Relaxed structures: Fe11Si5

In Fe11Si5, one Si atom in 10 (site 2 of 3) was replaced by Li, Cu or Au. All runs used one cell of 32 atoms, in which the atoms and the lattice relaxed.

Fe11Si5 (Pm-3m), spin-polarized, relaxed in r2SCAN+rVV10:
{"group": "Pm-3m", "cell": {"a": 5.524}, "sites": [["Fe", "3c", 0, 0.5, 0.5], ["Fe", "8g", 0.2472, 0.2472, 0.2472], ["Si", "1a", 0, 0, 0], ["Si", "1b", 0.5, 0.5, 0.5], ["Si", "3d", 0, 0, 0.5]]}

Fe11Si5 (Pm-3m), spin-polarized, relaxed in HSE12 (doubtful):
{"group": "Pm-3m", "cell": {"a": 5.81}, "sites": [["Fe", "3c", 0, 0.5, 0.5], ["Fe", "8g", 0.2466, 0.2466, 0.2466], ["Si", "1a", 0, 0, 0], ["Si", "1b", 0.5, 0.5, 0.5], ["Si", "3d", 0, 0, 0.5]]}

Li substituting for Si (site 2 of 3) in Fe11Si5 (Pm-3m), 1 in 10, spin-polarized, relaxed in r2SCAN (doubtful: the cells may be in different spin or electronic states, so their differences needn't come from the stated change):
{"group": "Fm-3m", "cell": {"a": 11.239}, "sites": [["Fe", "24e", 0, 0, 0.2504], ["Fe", "32f", 0.1279, 0.1279, 0.1279], ["Fe", "32f", 0.1285, 0.1285, 0.3715], ["Li", "4a", 0, 0, 0], ["Si", "4b", 0, 0, 0.5], ["Si", "8c", 0.25, 0.25, 0.25], ["Si", "24d", 0, 0.25, 0.25]]}

Li substituting for Si (site 2 of 3) in Fe11Si5 (Pm-3m), 1 in 10, spin-polarized, relaxed in PBEsol:
{"group": "Fm-3m", "cell": {"a": 10.992}, "sites": [["Fe", "24e", 0, 0, 0.2463], ["Fe", "32f", 0.1252, 0.1252, 0.3748], ["Fe", "32f", 0.1281, 0.1281, 0.1281], ["Li", "4a", 0, 0, 0], ["Si", "4b", 0, 0, 0.5], ["Si", "8c", 0.25, 0.25, 0.25], ["Si", "24d", 0, 0.25, 0.25]]}

Li substituting for Si (site 2 of 3) in Fe11Si5 (Pm-3m), 1 in 10, spin-polarized, relaxed in r2SCAN+rVV10 (doubtful: the cells may be in different spin or electronic states, so their differences needn't come from the stated change):
{"group": "Fm-3m", "cell": {"a": 11.202}, "sites": [["Fe", "24e", 0, 0, 0.2503], ["Fe", "32f", 0.1277, 0.1277, 0.1277], ["Fe", "32f", 0.1283, 0.1283, 0.3717], ["Li", "4a", 0, 0, 0], ["Si", "4b", 0, 0, 0.5], ["Si", "8c", 0.25, 0.25, 0.25], ["Si", "24d", 0, 0.25, 0.25]]}

Li substituting for Si (site 2 of 3) in Fe11Si5 (Pm-3m), 1 in 10, spin-polarized, relaxed in HSE06 (doubtful):
{"group": "Fm-3m", "cell": {"a": 11.559}, "sites": [["Fe", "24e", 0, 0, 0.2501], ["Fe", "32f", 0.1266, 0.1266, 0.1266], ["Fe", "32f", 0.1272, 0.1272, 0.3728], ["Li", "4a", 0, 0, 0], ["Si", "4b", 0, 0, 0.5], ["Si", "8c", 0.25, 0.25, 0.25], ["Si", "24d", 0, 0.25, 0.25]]}

Li substituting for Si (site 2 of 3) in Fe11Si5 (Pm-3m), 1 in 10, spin-polarized, relaxed in HSE12 (doubtful):
{"group": "Fm-3m", "cell": {"a": 11.607}, "sites": [["Fe", "24e", 0, 0, 0.2506], ["Fe", "32f", 0.1263, 0.1263, 0.1263], ["Fe", "32f", 0.127, 0.127, 0.373], ["Li", "4a", 0, 0, 0], ["Si", "4b", 0, 0, 0.5], ["Si", "8c", 0.25, 0.25, 0.25], ["Si", "24d", 0, 0.25, 0.25]]}

Cu substituting for Si (site 2 of 3) in Fe11Si5 (Pm-3m), 1 in 10, spin-polarized, relaxed in r2SCAN (doubtful: the cells may be in different spin or electronic states, so their differences needn't come from the stated change):
{"group": "Fm-3m", "cell": {"a": 11.23}, "sites": [["Cu", "4a", 0, 0, 0], ["Fe", "24e", 0, 0, 0.2493], ["Fe", "32f", 0.128, 0.128, 0.372], ["Fe", "32f", 0.1285, 0.1285, 0.1285], ["Si", "4b", 0, 0, 0.5], ["Si", "8c", 0.25, 0.25, 0.25], ["Si", "24d", 0, 0.25, 0.25]]}

Cu substituting for Si (site 2 of 3) in Fe11Si5 (Pm-3m), 1 in 10, spin-polarized, relaxed in PBEsol:
{"group": "Fm-3m", "cell": {"a": 11.012}, "sites": [["Cu", "4a", 0, 0, 0], ["Fe", "24e", 0, 0, 0.2453], ["Fe", "32f", 0.1251, 0.1251, 0.3749], ["Fe", "32f", 0.129, 0.129, 0.129], ["Si", "4b", 0, 0, 0.5], ["Si", "8c", 0.25, 0.25, 0.25], ["Si", "24d", 0, 0.25, 0.25]]}

Cu substituting for Si (site 2 of 3) in Fe11Si5 (Pm-3m), 1 in 10, spin-polarized, relaxed in r2SCAN+rVV10 (doubtful: the cells may be in different spin or electronic states, so their differences needn't come from the stated change):
{"group": "Fm-3m", "cell": {"a": 11.192}, "sites": [["Cu", "4a", 0, 0, 0], ["Fe", "24e", 0, 0, 0.2492], ["Fe", "32f", 0.1278, 0.1278, 0.3722], ["Fe", "32f", 0.1283, 0.1283, 0.1283], ["Si", "4b", 0, 0, 0.5], ["Si", "8c", 0.25, 0.25, 0.25], ["Si", "24d", 0, 0.25, 0.25]]}

Cu substituting for Si (site 2 of 3) in Fe11Si5 (Pm-3m), 1 in 10, spin-polarized, relaxed in HSE06 (doubtful):
{"group": "Fm-3m", "cell": {"a": 11.556}, "sites": [["Cu", "4a", 0, 0, 0], ["Fe", "24e", 0, 0, 0.2494], ["Fe", "32f", 0.127, 0.127, 0.373], ["Fe", "32f", 0.1274, 0.1274, 0.1274], ["Si", "4b", 0, 0, 0.5], ["Si", "8c", 0.25, 0.25, 0.25], ["Si", "24d", 0, 0.25, 0.25]]}

Cu substituting for Si (site 2 of 3) in Fe11Si5 (Pm-3m), 1 in 10, spin-polarized, relaxed in HSE12 (doubtful):
{"group": "Fm-3m", "cell": {"a": 11.6}, "sites": [["Cu", "4a", 0, 0, 0], ["Fe", "24e", 0, 0, 0.2495], ["Fe", "32f", 0.1269, 0.1269, 0.3731], ["Fe", "32f", 0.1271, 0.1271, 0.1271], ["Si", "4b", 0, 0, 0.5], ["Si", "8c", 0.25, 0.25, 0.25], ["Si", "24d", 0, 0.25, 0.25]]}

Au substituting for Si (site 2 of 3) in Fe11Si5 (Pm-3m), 1 in 10, spin-polarized, relaxed in r2SCAN (doubtful: the cells may be in different spin or electronic states, so their differences needn't come from the stated change):
{"group": "Fm-3m", "cell": {"a": 11.311}, "sites": [["Au", "4a", 0, 0, 0], ["Fe", "24e", 0, 0, 0.2497], ["Fe", "32f", 0.1277, 0.1277, 0.3723], ["Fe", "32f", 0.1317, 0.1317, 0.1317], ["Si", "4b", 0, 0, 0.5], ["Si", "8c", 0.25, 0.25, 0.25], ["Si", "24d", 0, 0.25, 0.25]]}

Au substituting for Si (site 2 of 3) in Fe11Si5 (Pm-3m), 1 in 10, spin-polarized, relaxed in PBEsol:
{"group": "Fm-3m", "cell": {"a": 11.098}, "sites": [["Au", "4a", 0, 0, 0], ["Fe", "24e", 0, 0, 0.2476], ["Fe", "32f", 0.1252, 0.1252, 0.3748], ["Fe", "32f", 0.1312, 0.1312, 0.1312], ["Si", "4b", 0, 0, 0.5], ["Si", "8c", 0.25, 0.25, 0.25], ["Si", "24d", 0, 0.25, 0.25]]}

Au substituting for Si (site 2 of 3) in Fe11Si5 (Pm-3m), 1 in 10, spin-polarized, relaxed in r2SCAN+rVV10 (doubtful: the cells may be in different spin or electronic states, so their differences needn't come from the stated change):
{"group": "Fm-3m", "cell": {"a": 11.276}, "sites": [["Au", "4a", 0, 0, 0], ["Fe", "24e", 0, 0, 0.2496], ["Fe", "32f", 0.1276, 0.1276, 0.3724], ["Fe", "32f", 0.1316, 0.1316, 0.1316], ["Si", "4b", 0, 0, 0.5], ["Si", "8c", 0.25, 0.25, 0.25], ["Si", "24d", 0, 0.25, 0.25]]}

Au substituting for Si (site 2 of 3) in Fe11Si5 (Pm-3m), 1 in 10, spin-polarized, relaxed in HSE06:
{"group": "Fm-3m", "cell": {"a": 11.615}, "sites": [["Au", "4a", 0, 0, 0], ["Fe", "24e", 0, 0, 0.2501], ["Fe", "32f", 0.1268, 0.1268, 0.3732], ["Fe", "32f", 0.1301, 0.1301, 0.1301], ["Si", "4b", 0, 0, 0.5], ["Si", "8c", 0.25, 0.25, 0.25], ["Si", "24d", 0, 0.25, 0.25]]}
